Relaxed structures: CsRbSnCl6

One point defect at a time was put into CsRbSnCl6: Rb vacancy; Cs-on-Rb antisite; Sn vacancy. The perfect cell has 36 atoms. Its lattice was held, and the atoms relaxed.

A neutral Rb vacancy in CsRbSnCl6 (F-43m), 36-atom cell, spin-polarized, relaxed in PBEsol (VASP):
{"group": "P-43m", "cell": {"a": 10.224}, "sites": [["Cl", "12i", 0.013, 0.2559, 0.2559], ["Cl", "12i", 0.2527, 0.2527, 0.4916], ["Cs", "1b", 0.5, 0.5, 0.5], ["Cs", "3d", 0, 0, 0.5], ["Rb", "3c", 0, 0.5, 0.5], ["Sn", "4e", 0.2508, 0.2508, 0.2508]]}

A neutral Cs-on-Rb antisite in CsRbSnCl6 (F-43m), 36-atom cell, relaxed in PBEsol (VASP):
{"group": "P-43m", "cell": {"a": 10.224}, "sites": [["Cl", "12i", 0.0118, 0.2522, 0.2522], ["Cl", "12i", 0.251, 0.251, 0.4908], ["Cs", "1a", 0, 0, 0], ["Cs", "1b", 0.5, 0.5, 0.5], ["Cs", "3d", 0, 0, 0.5], ["Rb", "3c", 0, 0.5, 0.5], ["Sn", "4e", 0.2514, 0.2514, 0.2514]]}

A neutral Sn vacancy in CsRbSnCl6 (F-43m), 36-atom cell, relaxed in PBEsol (VASP):
35
Lattice="10.2239 0 0 0 -10.2239 0 0 0 -10.2239" pbc="T T T"
Cl 5.155 -7.537 -10.134
Cl 10.082 -8.188 -9.498
Cl 10.088 -9.602 -8.117
Cs 7.643 -2.371 -7.856
Rb 2.801 -2.293 -7.935
Cl 5.126 -5.005 -7.775
Cs 2.715 -7.622 -7.62
Rb 7.392 -7.582 -7.572
Cl 0.009 -5.062 -7.588
Cl 5.145 -10.131 -7.533
Cl 5.123 -2.45 -5.222
Cl 2.655 -10.215 -5.106
Sn 5.129 -10.222 -5.11
Cl 10.206 -7.553 -5.124
Sn 0.006 -5.096 -5.131
Cl 2.442 -5.108 -5.119
Cl 7.784 -5.088 -5.137
Cl 0.006 -2.638 -5.144
Cl 7.604 -0.002 -5.112
Cl 5.133 -7.77 -5.001
Cl 10.211 -5.123 -2.673
Cl 5.151 -0.092 -2.688
Cs 2.714 -2.605 -2.606
Rb 7.392 -2.646 -2.648
Cl 5.135 -5.224 -2.456
Cs 7.653 -7.853 -2.372
Rb 2.817 -7.935 -2.287
Cl 10.086 -0.676 -2.075
Cl 10.085 -2.072 -0.675
Cl 5.146 -2.693 -0.095
Cl 2.658 -5.12 -0.01
Sn 5.132 -5.115 -0.003
Cl 7.607 -5.113 0
Cl 2.601 0 -0.001
Cl 7.429 -0.001 -0.002
